Relaxed structures: Cd4Zn3S5Te2

Hydrostatic pressure was applied to Cd4Zn3S5Te2. The atoms and the lattice relaxed at each pressure.

Cd4Zn3S5Te2 (R3m), relaxed in r2SCAN+D3(BJ) (our DFT code):
{"group": "R3m", "cell": {"a": 4.092, "c": 72.019}, "sites": [["Cd", "3a", 0, 0, 0.1337], ["Cd", "3a", 0, 0, 0.286], ["Cd", "3a", 0, 0, 0.5723], ["Cd", "3a", 0, 0, 0.8581], ["S", "3a", 0, 0, 0.0989], ["S", "3a", 0, 0, 0.2514], ["S", "3a", 0, 0, 0.3912], ["S", "3a", 0, 0, 0.5373], ["S", "3a", 0, 0, 0.6834], ["Te", "3a", 0, 0, 0.8194], ["Te", "3a", 0, 0, 0.9716], ["Zn", "3a", 0, 0, 0.0079], ["Zn", "3a", 0, 0, 0.4234], ["Zn", "3a", 0, 0, 0.7156]]}

Cd4Zn3S5Te2 (R3m), relaxed in WC (SIESTA):
{"group": "R3m", "cell": {"a": 4.062, "c": 71.638}, "sites": [["Cd", "3a", 0, 0, 0.1418], ["Cd", "3a", 0, 0, 0.4278], ["Cd", "3a", 0, 0, 0.7143], ["Cd", "3a", 0, 0, 0.8667], ["S", "3a", 0, 0, 0.3165], ["S", "3a", 0, 0, 0.4628], ["S", "3a", 0, 0, 0.6089], ["S", "3a", 0, 0, 0.7488], ["S", "3a", 0, 0, 0.9014], ["Te", "3a", 0, 0, 0.0282], ["Te", "3a", 0, 0, 0.1807], ["Zn", "3a", 0, 0, 0.2841], ["Zn", "3a", 0, 0, 0.5765], ["Zn", "3a", 0, 0, 0.9915]]}

Cd4Zn3S5Te2 (R3m), at 1.5 GPa, relaxed in r2SCAN (our DFT code):
{"group": "R3m", "cell": {"a": 4.079, "c": 71.882}, "sites": [["Cd", "3a", 0, 0, 0.1336], ["Cd", "3a", 0, 0, 0.286], ["Cd", "3a", 0, 0, 0.5723], ["Cd", "3a", 0, 0, 0.858], ["S", "3a", 0, 0, 0.0989], ["S", "3a", 0, 0, 0.2514], ["S", "3a", 0, 0, 0.3911], ["S", "3a", 0, 0, 0.5373], ["S", "3a", 0, 0, 0.6834], ["Te", "3a", 0, 0, 0.8194], ["Te", "3a", 0, 0, 0.9716], ["Zn", "3a", 0, 0, 0.0079], ["Zn", "3a", 0, 0, 0.4234], ["Zn", "3a", 0, 0, 0.7156]]}

Cd4Zn3S5Te2 (R3m), at 1.5 GPa, relaxed in PBEsol (our DFT code):
{"group": "R3m", "cell": {"a": 4.041, "c": 71.383}, "sites": [["Cd", "3a", 0, 0, 0.1336], ["Cd", "3a", 0, 0, 0.2858], ["Cd", "3a", 0, 0, 0.5722], ["Cd", "3a", 0, 0, 0.858], ["S", "3a", 0, 0, 0.0989], ["S", "3a", 0, 0, 0.2513], ["S", "3a", 0, 0, 0.3912], ["S", "3a", 0, 0, 0.5373], ["S", "3a", 0, 0, 0.6834], ["Te", "3a", 0, 0, 0.8195], ["Te", "3a", 0, 0, 0.9717], ["Zn", "3a", 0, 0, 0.008], ["Zn", "3a", 0, 0, 0.4235], ["Zn", "3a", 0, 0, 0.7157]]}

Cd4Zn3S5Te2 (R3m), at 1.5 GPa, relaxed in r2SCAN+D3(BJ) (our DFT code):
{"group": "R3m", "cell": {"a": 4.054, "c": 71.609}, "sites": [["Cd", "3a", 0, 0, 0.1335], ["Cd", "3a", 0, 0, 0.2859], ["Cd", "3a", 0, 0, 0.5722], ["Cd", "3a", 0, 0, 0.858], ["S", "3a", 0, 0, 0.0988], ["S", "3a", 0, 0, 0.2514], ["S", "3a", 0, 0, 0.3911], ["S", "3a", 0, 0, 0.5373], ["S", "3a", 0, 0, 0.6834], ["Te", "3a", 0, 0, 0.8194], ["Te", "3a", 0, 0, 0.9718], ["Zn", "3a", 0, 0, 0.008], ["Zn", "3a", 0, 0, 0.4234], ["Zn", "3a", 0, 0, 0.7157]]}

Cd4Zn3S5Te2 (R3m), at 1.5 GPa, relaxed in HSE06 (our DFT code):
{"group": "R3m", "cell": {"a": 4.096, "c": 71.943}, "sites": [["Cd", "3a", 0, 0, 0.134], ["Cd", "3a", 0, 0, 0.2858], ["Cd", "3a", 0, 0, 0.5723], ["Cd", "3a", 0, 0, 0.8582], ["S", "3a", 0, 0, 0.0993], ["S", "3a", 0, 0, 0.2512], ["S", "3a", 0, 0, 0.3912], ["S", "3a", 0, 0, 0.5373], ["S", "3a", 0, 0, 0.6832], ["Te", "3a", 0, 0, 0.8195], ["Te", "3a", 0, 0, 0.9712], ["Zn", "3a", 0, 0, 0.0076], ["Zn", "3a", 0, 0, 0.4236], ["Zn", "3a", 0, 0, 0.7156]]}

Cd4Zn3S5Te2 (R3m), at 1.5 GPa, relaxed in HISS (our DFT code):
{"group": "R3m", "cell": {"a": 4.074, "c": 71.592}, "sites": [["Cd", "3a", 0, 0, 0.134], ["Cd", "3a", 0, 0, 0.2858], ["Cd", "3a", 0, 0, 0.5723], ["Cd", "3a", 0, 0, 0.8582], ["S", "3a", 0, 0, 0.0992], ["S", "3a", 0, 0, 0.2512], ["S", "3a", 0, 0, 0.3912], ["S", "3a", 0, 0, 0.5373], ["S", "3a", 0, 0, 0.6832], ["Te", "3a", 0, 0, 0.8195], ["Te", "3a", 0, 0, 0.9712], ["Zn", "3a", 0, 0, 0.0076], ["Zn", "3a", 0, 0, 0.4236], ["Zn", "3a", 0, 0, 0.7156]]}

Cd4Zn3S5Te2 (R3m), at 3 GPa, relaxed in r2SCAN (our DFT code):
{"group": "R3m", "cell": {"a": 4.043, "c": 71.511}, "sites": [["Cd", "3a", 0, 0, 0.1334], ["Cd", "3a", 0, 0, 0.2859], ["Cd", "3a", 0, 0, 0.5722], ["Cd", "3a", 0, 0, 0.8579], ["S", "3a", 0, 0, 0.0987], ["S", "3a", 0, 0, 0.2514], ["S", "3a", 0, 0, 0.3911], ["S", "3a", 0, 0, 0.5373], ["S", "3a", 0, 0, 0.6835], ["Te", "3a", 0, 0, 0.8194], ["Te", "3a", 0, 0, 0.9718], ["Zn", "3a", 0, 0, 0.0081], ["Zn", "3a", 0, 0, 0.4234], ["Zn", "3a", 0, 0, 0.7157]]}

Cd4Zn3S5Te2 (R3m), at 3 GPa, relaxed in PBEsol (our DFT code):
{"group": "R3m", "cell": {"a": 4.005, "c": 71.023}, "sites": [["Cd", "3a", 0, 0, 0.1421], ["Cd", "3a", 0, 0, 0.4279], ["Cd", "3a", 0, 0, 0.7143], ["Cd", "3a", 0, 0, 0.8667], ["S", "3a", 0, 0, 0.3166], ["S", "3a", 0, 0, 0.4627], ["S", "3a", 0, 0, 0.6089], ["S", "3a", 0, 0, 0.7486], ["S", "3a", 0, 0, 0.9012], ["Te", "3a", 0, 0, 0.0281], ["Te", "3a", 0, 0, 0.1805], ["Zn", "3a", 0, 0, 0.2842], ["Zn", "3a", 0, 0, 0.5765], ["Zn", "3a", 0, 0, 0.9918]]}

Cd4Zn3S5Te2 (R3m), at 3 GPa, relaxed in r2SCAN+D3(BJ) (our DFT code):
{"group": "R3m", "cell": {"a": 4.018, "c": 71.26}, "sites": [["Cd", "3a", 0, 0, 0.1333], ["Cd", "3a", 0, 0, 0.2859], ["Cd", "3a", 0, 0, 0.5722], ["Cd", "3a", 0, 0, 0.8578], ["S", "3a", 0, 0, 0.0986], ["S", "3a", 0, 0, 0.2515], ["S", "3a", 0, 0, 0.3911], ["S", "3a", 0, 0, 0.5373], ["S", "3a", 0, 0, 0.6835], ["Te", "3a", 0, 0, 0.8194], ["Te", "3a", 0, 0, 0.972], ["Zn", "3a", 0, 0, 0.0082], ["Zn", "3a", 0, 0, 0.4234], ["Zn", "3a", 0, 0, 0.7158]]}

Cd4Zn3S5Te2 (R3m), at 3 GPa, relaxed in HSE06 (our DFT code):
{"group": "R3m", "cell": {"a": 4.06, "c": 71.537}, "sites": [["Cd", "3a", 0, 0, 0.1419], ["Cd", "3a", 0, 0, 0.4278], ["Cd", "3a", 0, 0, 0.7142], ["Cd", "3a", 0, 0, 0.8662], ["S", "3a", 0, 0, 0.3168], ["S", "3a", 0, 0, 0.4627], ["S", "3a", 0, 0, 0.6088], ["S", "3a", 0, 0, 0.7488], ["S", "3a", 0, 0, 0.9009], ["Te", "3a", 0, 0, 0.0286], ["Te", "3a", 0, 0, 0.1804], ["Zn", "3a", 0, 0, 0.2843], ["Zn", "3a", 0, 0, 0.5764], ["Zn", "3a", 0, 0, 0.9922]]}

Cd4Zn3S5Te2 (R3m), at 3 GPa, relaxed in HISS (our DFT code):
{"group": "R3m", "cell": {"a": 4.04, "c": 71.22}, "sites": [["Cd", "3a", 0, 0, 0.1419], ["Cd", "3a", 0, 0, 0.4277], ["Cd", "3a", 0, 0, 0.7142], ["Cd", "3a", 0, 0, 0.8662], ["S", "3a", 0, 0, 0.3167], ["S", "3a", 0, 0, 0.4627], ["S", "3a", 0, 0, 0.6088], ["S", "3a", 0, 0, 0.7488], ["S", "3a", 0, 0, 0.9009], ["Te", "3a", 0, 0, 0.0286], ["Te", "3a", 0, 0, 0.1805], ["Zn", "3a", 0, 0, 0.2844], ["Zn", "3a", 0, 0, 0.5764], ["Zn", "3a", 0, 0, 0.9922]]}

Cd4Zn3S5Te2 (R3m), at 4.5 GPa, relaxed in r2SCAN (our DFT code):
{"group": "R3m", "cell": {"a": 4.01, "c": 71.183}, "sites": [["Cd", "3a", 0, 0, 0.1422], ["Cd", "3a", 0, 0, 0.4278], ["Cd", "3a", 0, 0, 0.7141], ["Cd", "3a", 0, 0, 0.8668], ["S", "3a", 0, 0, 0.3165], ["S", "3a", 0, 0, 0.4627], ["S", "3a", 0, 0, 0.6089], ["S", "3a", 0, 0, 0.7485], ["S", "3a", 0, 0, 0.9014], ["Te", "3a", 0, 0, 0.028], ["Te", "3a", 0, 0, 0.1805], ["Zn", "3a", 0, 0, 0.2842], ["Zn", "3a", 0, 0, 0.5766], ["Zn", "3a", 0, 0, 0.9918]]}

Cd4Zn3S5Te2 (R3m), at 4.5 GPa, relaxed in PBEsol (our DFT code):
{"group": "R3m", "cell": {"a": 3.972, "c": 70.71}, "sites": [["Cd", "3a", 0, 0, 0.1331], ["Cd", "3a", 0, 0, 0.2857], ["Cd", "3a", 0, 0, 0.572], ["Cd", "3a", 0, 0, 0.8578], ["S", "3a", 0, 0, 0.0986], ["S", "3a", 0, 0, 0.2514], ["S", "3a", 0, 0, 0.3911], ["S", "3a", 0, 0, 0.5373], ["S", "3a", 0, 0, 0.6835], ["Te", "3a", 0, 0, 0.8195], ["Te", "3a", 0, 0, 0.9721], ["Zn", "3a", 0, 0, 0.0084], ["Zn", "3a", 0, 0, 0.4235], ["Zn", "3a", 0, 0, 0.7159]]}

Cd4Zn3S5Te2 (R3m), at 4.5 GPa, relaxed in r2SCAN+D3(BJ) (our DFT code):
{"group": "R3m", "cell": {"a": 3.986, "c": 70.946}, "sites": [["Cd", "3a", 0, 0, 0.1331], ["Cd", "3a", 0, 0, 0.2859], ["Cd", "3a", 0, 0, 0.5721], ["Cd", "3a", 0, 0, 0.8577], ["S", "3a", 0, 0, 0.0985], ["S", "3a", 0, 0, 0.2515], ["S", "3a", 0, 0, 0.3911], ["S", "3a", 0, 0, 0.5374], ["S", "3a", 0, 0, 0.6836], ["Te", "3a", 0, 0, 0.8194], ["Te", "3a", 0, 0, 0.9722], ["Zn", "3a", 0, 0, 0.0083], ["Zn", "3a", 0, 0, 0.4233], ["Zn", "3a", 0, 0, 0.7158]]}

Cd4Zn3S5Te2 (R3m), at 4.5 GPa, relaxed in HSE06 (our DFT code):
{"group": "R3m", "cell": {"a": 4.027, "c": 71.167}, "sites": [["Cd", "3a", 0, 0, 0.1337], ["Cd", "3a", 0, 0, 0.2858], ["Cd", "3a", 0, 0, 0.5722], ["Cd", "3a", 0, 0, 0.858], ["S", "3a", 0, 0, 0.099], ["S", "3a", 0, 0, 0.2513], ["S", "3a", 0, 0, 0.3912], ["S", "3a", 0, 0, 0.5373], ["S", "3a", 0, 0, 0.6833], ["Te", "3a", 0, 0, 0.8196], ["Te", "3a", 0, 0, 0.9716], ["Zn", "3a", 0, 0, 0.0079], ["Zn", "3a", 0, 0, 0.4236], ["Zn", "3a", 0, 0, 0.7157]]}

Cd4Zn3S5Te2 (R3m), at 4.5 GPa, relaxed in HISS (our DFT code):
{"group": "R3m", "cell": {"a": 4.009, "c": 70.88}, "sites": [["Cd", "3a", 0, 0, 0.1419], ["Cd", "3a", 0, 0, 0.4278], ["Cd", "3a", 0, 0, 0.7142], ["Cd", "3a", 0, 0, 0.8664], ["S", "3a", 0, 0, 0.3167], ["S", "3a", 0, 0, 0.4627], ["S", "3a", 0, 0, 0.6088], ["S", "3a", 0, 0, 0.7487], ["S", "3a", 0, 0, 0.901], ["Te", "3a", 0, 0, 0.0284], ["Te", "3a", 0, 0, 0.1804], ["Zn", "3a", 0, 0, 0.2843], ["Zn", "3a", 0, 0, 0.5765], ["Zn", "3a", 0, 0, 0.9921]]}

Cd4Zn3S5Te2 (R3m), at 4.5 GPa, relaxed in WC (SIESTA):
{"group": "R3m", "cell": {"a": 3.969, "c": 70.541}, "sites": [["Cd", "3a", 0, 0, 0.1328], ["Cd", "3a", 0, 0, 0.2858], ["Cd", "3a", 0, 0, 0.5721], ["Cd", "3a", 0, 0, 0.8579], ["S", "3a", 0, 0, 0.0982], ["S", "3a", 0, 0, 0.2514], ["S", "3a", 0, 0, 0.3909], ["S", "3a", 0, 0, 0.5372], ["S", "3a", 0, 0, 0.6836], ["Te", "3a", 0, 0, 0.8193], ["Te", "3a", 0, 0, 0.9724], ["Zn", "3a", 0, 0, 0.009], ["Zn", "3a", 0, 0, 0.4234], ["Zn", "3a", 0, 0, 0.7161]]}
